Crystal record: CuSnAgIn (Pmm2)

CuSnAgIn was derived from Au2AgIn (Pmmn) by making a 1 + 1 superlattice of Au and Cu (100) planes (on the ordered crystal's own axes), then replacing Au by Sn.

PBEsol: plane-wave DFT (VASP), gave the structure
SevenNet-0: machine-learned potential, relaxed for itself
SOGGA11: plane-wave DFT (VASP), relaxed for itself

Computing times, on virtual CPUs of a shared Intel Xeon server
Method | k-points | One run
PBEsol (VASP) | 8×7×6 | 3.9 min on 2 CPUs
SOGGA11 (VASP) | 8×7×6 | 4.7 min on 2 CPUs
r2SCAN (VASP) | 8×7×6 | 4.3 min on 8 CPUs
SevenNet-0 | n/a | under 1 s on 1 CPU
One run is the wall time to compute the 8-atom cell from scratch, at fixed geometry with those k-points, plus any analysis of its bands, orbitals and charges, which differs between methods.

The cell's proportions changed by 37% as it relaxed. A machine-learned potential finds that this structure, once disturbed, distorts and gains at least 34 meV per atom. Optical values are for the mean permittivity over polarisations, from direct transitions, broadened by 0.1 eV or more, and lack excitons, local fields and phonons. They have a k-mesh of their own (12×10×10), which can leave them a few per cent off. Free electrons have Gaussian fillings of 0.2 eV here, and an assumed damping of 0.1 eV. In tests on known metals, the reflectance of orange or red light was typically 5 points off, but up to 30 in coloured ones such as copper and gold. SOGGA11 is a GGA of the Minnesota family, which keeps the gradient expansion to second order and was otherwise fitted to molecules.

The crystal is orthorhombic (Pmm2). Its primitive cell in JSON:
{"lattice_angstrom": [[0.0, 0.0, -4.1981], [0.0, -6.2833, 0.0], [-6.0245, 0.0, 0.0]], "species": ["Ag", "Ag", "In", "In", "Cu", "Cu", "Sn", "Sn"], "fractional": [[0.5, 0.3416, 0.5], [0.0, 0.7377, 0.0], [0.5, 0.4319, 0.0], [0.0, 0.6491, 0.5], [0.5, 0.7989, 0.7231], [0.5, 0.7989, 0.2769], [0.0, 0.121, 0.7505], [0.0, 0.121, 0.2495]]}

Formation energy (eV/atom): PBEsol gives 0.105, SevenNet-0 gives 0.067, SOGGA11 gives 0.035
Volume per atom (Å³): PBEsol gives 19.86, SevenNet-0 gives 20.90, SOGGA11 gives 21.55
Reflectance at 589 nm (%): PBEsol gives 80.9, SOGGA11 gives 81.2
Refractive index at 589 nm: PBEsol gives 1.58, SOGGA11 gives 1.41

It has no band gap in PBEsol.

At 0 K, SevenNet-0 finds a vibration that is very soft or unstable. In PBEsol it is unstable against its elements.